Crystal record: WMoSi4 (P2)

The starting structure is that of WSi2 (P6_222), with half of the W replaced by Mo in one ordered arrangement.

The geometry is from PBEsol (Quantum ESPRESSO, 50 Ry cutoff) under symmetry constraints. Single-point runs followed with the hybrid HSE06 (VASP). Values from the machine-learned potential PET-OMat-S follow a separate relaxation.

Computing times, on virtual CPUs of a shared server
Method | k-points | One run
PBEsol (Quantum ESPRESSO) | 4×3×3 | 2.4 min on 8 CPUs
r2SCAN (GPAW) | 4×3×3 | not given
HSE06 (VASP) | 3×2×2 | not given
PET-OMat-S | n/a | under 1 s on 1 CPU
One run is the wall time to compute the 18-atom cell from scratch, at fixed geometry with those k-points, plus any analysis of its bands, orbitals and charges, which differs between methods.

Spin-orbit coupling is left out of the properties listed below, though the crystal holds W.

data_WMoSi4
_symmetry_space_group_name_H-M 'P2'
_symmetry_Int_Tables_number 3
_cell_length_a 4.572
_cell_length_b 7.923
_cell_length_c 6.584
_cell_angle_alpha 90
_cell_angle_beta 90.01
_cell_angle_gamma 90
loop_
_atom_site_label
_atom_site_fract_x
_atom_site_fract_y
_atom_site_fract_z
Si1 0.2548 0.4185 0.667
Si2 0.2467 0.081 0.6673
Si3 0.5 0.3368 0
Si4 0 0.1623 0
Si5 0.2468 0.9176 0.3337
Si6 0.2545 0.583 0.3339
Si7 0 0.8353 0
Si8 0.5 0.6656 0
Mo1 0.5 0.9992 0
Mo2 0.2499 0.7501 0.6664
W1 0.2498 0.2499 0.333
W2 0 0.5008 0

Property | Method and value
Band gap (eV) | PBEsol gives 0.00, HSE06 gives 0.41
Formation energy (eV/atom) | PBEsol gives −0.479, PET-OMat-S gives −0.357
Volume per atom (Å³) | PBEsol gives 13.25, PET-OMat-S gives 13.57
Bulk modulus (GPa) | PET-OMat-S gives 205

It has no band gap in PBEsol.

At 0 K, PET-OMat-S finds no imaginary vibration in a supercell of 72 atoms.